Relaxed structures: GeP

One point defect at a time was put into a sheet of GeP: P vacancy (site 3 of 3); Ge-on-P antisite (site 3 of 3); Ge vacancy (site 2 of 3). The perfect cell has 36 atoms. Its lattice was held, and the atoms relaxed.

A neutral Ge-on-P antisite (site 3 of 3) in a sheet of GeP, 36-atom cell, relaxed in PBE (GPAW):
36
Lattice="1.8544 -10.8285 0 9.6482 7.2253 0 0 0 17.9527" pbc="T T F"
P 8.803 -2.208 6.484
P 8.153 1.395 6.473
P 7.534 5.007 6.473
P 5.811 -4.566 7.162
P 1.464 -3.465 7.227
P 5.197 -0.98 7.162
P 4.566 2.64 7.169
P 2.096 -7.075 7.251
P 0.859 0.15 7.251
Ge 8.099 -4.178 7.603
Ge 7.484 -0.584 7.603
Ge 6.857 3.032 7.603
Ge 10.06 1.715 7.844
Ge 9.439 5.34 7.844
Ge 10.679 -1.887 7.912
Ge 5.712 -6.441 8.629
Ge 5.103 -2.841 8.642
Ge 4.48 0.756 8.629
Ge 3.336 -6.892 9.285
Ge 2.71 -3.251 9.25
Ge 2.089 0.39 9.285
Ge 8.021 -4.2 10.093
Ge 7.402 -0.589 10.093
Ge 6.779 3.019 10.093
Ge 9.991 1.703 10.336
Ge 9.37 5.328 10.336
Ge 10.69 -1.885 10.426
P 6.948 -6.24 10.671
P 2.643 -5.115 10.732
P 6.339 -2.63 10.685
P 2.027 -1.516 10.732
P 5.712 0.977 10.671
Ge 3.441 -8.699 11.1
P 9.911 -3.882 11.471
P 9.291 -0.26 11.471
P 8.695 3.347 11.457

A neutral Ge vacancy (site 2 of 3) in a sheet of GeP, 36-atom cell, spin-polarized, relaxed in PBE (GPAW):
35
Lattice="1.8544 -10.8285 0 9.6482 7.2253 0 0 0 17.9527" pbc="T T F"
P 8.654 -2.178 6.506
P 8.073 1.382 6.525
P 7.437 4.934 6.506
P 0.768 0.132 7.019
P 2.085 -7.053 7.196
P 5.807 -4.579 7.207
P 1.474 -3.484 7.196
P 5.043 -0.919 7.371
P 4.45 2.545 7.371
Ge 8.085 -4.189 7.62
Ge 10.683 -1.897 7.723
Ge 7.377 -0.553 7.698
Ge 6.773 2.976 7.698
Ge 9.443 5.344 7.723
Ge 10.042 1.72 7.816
Ge 5.711 -6.421 8.706
Ge 5.103 -2.873 8.706
Ge 4.371 0.749 8.976
Ge 3.337 -6.881 9.246
Ge 2.712 -3.229 9.246
Ge 8.069 -4.191 10.111
Ge 10.774 -1.928 10.221
Ge 7.418 -0.601 10.178
Ge 6.796 3.035 10.178
Ge 9.518 5.403 10.221
Ge 10.026 1.717 10.304
P 3.415 -8.761 10.628
P 2.16 -1.431 10.628
P 6.977 -6.205 10.744
P 2.654 -5.119 10.744
P 6.37 -2.655 10.744
P 5.799 0.993 10.916
P 10.039 -3.854 11.382
P 9.436 -0.3 11.4
P 8.798 3.423 11.4
